Relaxed structures: MgZnO2

In MgZnO2, every Zn atom was replaced by Co or Cu. Each began in the structure of MgZnO2, and the atoms and the lattice relaxed within its symmetry.

MgCoO2 (Cm), spin-polarized, not the ground state, relaxed in PBE:
{"group": "Cm", "cell": {"a": 10.371, "b": 6.551, "c": 7.68, "beta": 132.32}, "sites": [["Co", "2a", 0.2423, 0.5, 0.5024], ["Co", "2a", 0.3365, 0, 0.1661], ["Co", "4b", 0.0807, 0.2483, 0.6661], ["Mg", "2a", 0.2448, 0, 0.4963], ["Mg", "2a", 0.3286, 0.5, 0.1675], ["Mg", "4b", 0.4968, 0.2552, 0.9999], ["O", "2a", 0.0199, 0, 0.1675], ["O", "2a", 0.0278, 0.5, 0.1648], ["O", "2a", 0.4377, 0, 0.4982], ["O", "2a", 0.4386, 0.5, 0.5017], ["O", "4b", 0.1897, 0.2485, 0.0009], ["O", "4b", 0.2735, 0.2487, 0.6675]]}
